Relaxed structures: InAlSb2

In InAlSb2, every Sb atom was replaced by P or Bi. Each began in the structure of InAlSb2, and the atoms and the lattice relaxed within its symmetry.

InAlBi2 (R3m), relaxed in PBEsol (VASP):
{"group": "R3m", "cell": {"a": 4.621, "c": 22.636}, "sites": [["Al", "3a", 0, 0, 0.0006], ["Bi", "3a", 0, 0, 0.3708], ["Bi", "3a", 0, 0, 0.8794], ["In", "3a", 0, 0, 0.4992]]}

InAlBi2 (R3m), held on the lattice of InAlSb2, relaxed in PBEsol (VASP):
{"group": "R3m", "cell": {"a": 4.485, "c": 21.96}, "sites": [["Al", "3a", 0, 0, 0.9988], ["Bi", "3a", 0, 0, 0.1202], ["Bi", "3a", 0, 0, 0.6297], ["In", "3a", 0, 0, 0.5013]]}
